Crystal record: Ca3MgLa2Pt4 (C222)

Ca3MgLa2Pt4 was derived from Mg2LaPt2 (I4/mmm) by replacing 75% of the Mg by Ca in an ordered pattern.

How was it computed?
Our DFT code relaxed the cell in r2SCAN, with our DFT code's soft PAW datasets, plane waves to 500 eV, Gaussian smearing of 0.1 eV. That geometry also served for the hybrid HSE06 (our DFT code). A copy was also relaxed with PBEsol (our DFT code) and the machine-learned potential SevenNet-l3i5.

Computing times, on virtual CPUs of a shared AMD EPYC server
Method | k-points | One run
r2SCAN (our DFT code) | 6×6×6 | 2.4 min on 1 CPU
r2SCAN (GPAW) | 6×6×6 | not given
PBEsol (our DFT code) | 6×6×6 | 1.7 min on 1 CPU
SCAN+rVV10 (VASP) | 6×6×6 | not given
revTPSS (VASP) | 6×6×6 | not given
HSE06 (our DFT code) | 6×6×6 | 1.8 min on 8 CPUs
SevenNet-l3i5 | n/a | under 1 s on 1 CPU
One run is the wall time to compute the 10-atom cell from scratch, at fixed geometry with those k-points, plus any analysis of its bands, orbitals and charges, which differs between methods.

HSE06 tends to make a metal's bands too wide and its moments too large, so a GGA is often nearer to measurement. The density of states is a broadened average over interpolated bands, and can be 20% or more from the value at the Fermi level itself.

Where are the atoms?
The crystal is orthorhombic (C222). Its primitive cell in extended XYZ format, in Å:
10
Lattice="-4.3357 4.3357 0 -4.3371 -4.3371 0 2.1686 2.1686 6.4906" pbc="T T T"
Ca -4.336 2.168 3.245
Ca 0 2.168 3.245
Ca -2.168 0 3.245
Mg -2.168 4.336 3.245
La -4.298 4.298 0
La -4.374 0.037 0
Pt -4.22 4.339 5.148
Pt -4.453 -0.004 5.148
Pt -2.165 2.284 1.343
Pt -6.508 2.051 1.343

What does the calculation predict?
Method | Formation energy (eV/atom) | Volume per atom (Å³) | Density of states within 0.4 eV of E_F (states/eV per atom)
r2SCAN | −0.838 | 24.41 | 0.56
HSE06 | n/a | n/a | 0.47
PBEsol | −0.715 | 23.65 | 0.58
SevenNet-l3i5 | −0.798 | 24.87 | n/a

It has no band gap in r2SCAN. It has none in HSE06 either.

What is known of its stability?
At 0 K, PBEsol finds almost no stiffness against one strain. Its r2SCAN energy of mixing from Mg2LaPt2 and Ca2LaPt2 in the I4/mmm structure is +8 meV/atom.